Ni2AgCu4 (Imm2)

The starting structure is that of Cu (Fm-3m), with 1/7 of the Cu replaced by Ag and 2/7 of the Cu replaced by Ni in one ordered arrangement.

r2SCAN: meta-GGA DFT (VASP), gave the structure
PET-OMat-S: machine-learned potential, relaxed for itself

Computing times, on virtual CPUs of a shared Intel Xeon server
Method | k-points | One run
r2SCAN (VASP) | 13×13×13 | 4.4 min on 16 CPUs
PET-OMat-S | n/a | under 1 s on 1 CPU
One run is the wall time to compute the 7-atom cell from scratch, at fixed geometry with those k-points, plus any analysis of its bands, orbitals and charges, which differs between methods.

The properties listed below are for a state with no moment on Ni. The density of states is a broadened average over interpolated bands, and can be 20% or more from the value at the Fermi level itself.

data_Ni2AgCu4
_symmetry_space_group_name_H-M 'Imm2'
_symmetry_Int_Tables_number 44
_cell_length_a 2.615
_cell_length_b 3.47
_cell_length_c 18.503
_cell_angle_alpha 90
_cell_angle_beta 90
_cell_angle_gamma 90
loop_
_atom_site_label
_atom_site_fract_x
_atom_site_fract_y
_atom_site_fract_z
Ni1 0 0 0.1451
Ni2 0 0 0.8456
Cu1 0 0 0.0108
Cu2 0 0 0.5783
Cu3 0 0 0.712
Cu4 0 0 0.2806
Ag1 0 0 0.4276

Formation energy (eV/atom): r2SCAN gives 0.109, PET-OMat-S gives 0.081
Volume per atom (Å³): r2SCAN gives 11.99, PET-OMat-S gives 12.31
Bulk modulus (GPa): PET-OMat-S gives 148
Density of states at E_F (states/eV per atom): r2SCAN gives 0.53

It has no band gap in r2SCAN.

At 0 K, PET-OMat-S finds no imaginary vibration in a supercell of 56 atoms. In r2SCAN it is unstable against its elements.